Relaxed structures: Si2GeN4

Biaxial strain was applied to Si2GeN4 in the (100) plane. Positive strain is tensile. Indices refer to the conventional cell of the ordered crystal (P21/m). On the hexagonal axes of the simpler crystal in which Ge and Si aren't told apart, (100) is of the type {10-10}. The atoms and the rest of the lattice relaxed, so that the only stress is the imposed one.

Si2GeN4 (P21/m), -2.4% biaxial strain in the (100) plane, relaxed in PBEsol (VASP):
{"group": "P2_1/m", "cell": {"a": 7.586, "b": 2.894, "c": 7.805, "beta": 118.6}, "sites": [["Ge", "2e", 0.1693, 0.25, 0.7703], ["N", "2e", 0.011, 0.75, 0.692], ["N", "2e", 0.3121, 0.75, 0.3413], ["N", "2e", 0.3295, 0.25, 0.0381], ["N", "2e", 0.3405, 0.25, 0.6682], ["Si", "2e", 0.247, 0.25, 0.4182], ["Si", "2e", 0.4046, 0.75, 0.1773]]}

Si2GeN4 (P21/m), -1.2% biaxial strain in the (100) plane, relaxed in PBEsol (VASP):
{"group": "P2_1/m", "cell": {"a": 7.679, "b": 2.929, "c": 7.774, "beta": 119.13}, "sites": [["Ge", "2e", 0.1706, 0.25, 0.7688], ["N", "2e", 0.0138, 0.75, 0.6938], ["N", "2e", 0.3077, 0.75, 0.3369], ["N", "2e", 0.3335, 0.25, 0.0391], ["N", "2e", 0.3394, 0.25, 0.6655], ["Si", "2e", 0.2429, 0.25, 0.4127], ["Si", "2e", 0.4063, 0.75, 0.1777]]}

Si2GeN4 (P21/m), +1.2% biaxial strain in the (100) plane, relaxed in PBEsol (VASP):
{"group": "P2_1/m", "cell": {"a": 7.709, "b": 3.0, "c": 7.771, "beta": 118.93}, "sites": [["Ge", "2e", 0.4063, 0.75, 0.1728], ["N", "2e", 0.0292, 0.75, 0.701], ["N", "2e", 0.2987, 0.75, 0.3404], ["N", "2e", 0.3217, 0.25, 0.019], ["N", "2e", 0.3233, 0.25, 0.6625], ["Si", "2e", 0.1676, 0.25, 0.7652], ["Si", "2e", 0.23, 0.25, 0.4091]]}

Si2GeN4 (P21/m), +2.4% biaxial strain in the (100) plane, relaxed in PBEsol (VASP):
{"group": "P2_1/m", "cell": {"a": 7.677, "b": 3.036, "c": 7.745, "beta": 117.86}, "sites": [["Ge", "2e", 0.4083, 0.75, 0.1738], ["N", "2e", 0.0291, 0.75, 0.7052], ["N", "2e", 0.3001, 0.75, 0.3433], ["N", "2e", 0.3222, 0.25, 0.6633], ["N", "2e", 0.3226, 0.25, 0.0214], ["Si", "2e", 0.1667, 0.25, 0.7691], ["Si", "2e", 0.2302, 0.25, 0.4102]]}

Si2GeN4 (P21/m), +2.4% biaxial strain in the (100) plane, other dimensions held, relaxed in PBEsol (VASP):
{"group": "P2_1/m", "cell": {"a": 7.788, "b": 3.036, "c": 7.847, "beta": 118.8}, "sites": [["Ge", "2e", 0.4061, 0.75, 0.1745], ["N", "2e", 0.0311, 0.75, 0.7026], ["N", "2e", 0.2966, 0.75, 0.3406], ["N", "2e", 0.3224, 0.25, 0.0209], ["N", "2e", 0.3232, 0.25, 0.6625], ["Si", "2e", 0.1695, 0.25, 0.7673], ["Si", "2e", 0.2277, 0.25, 0.409]]}
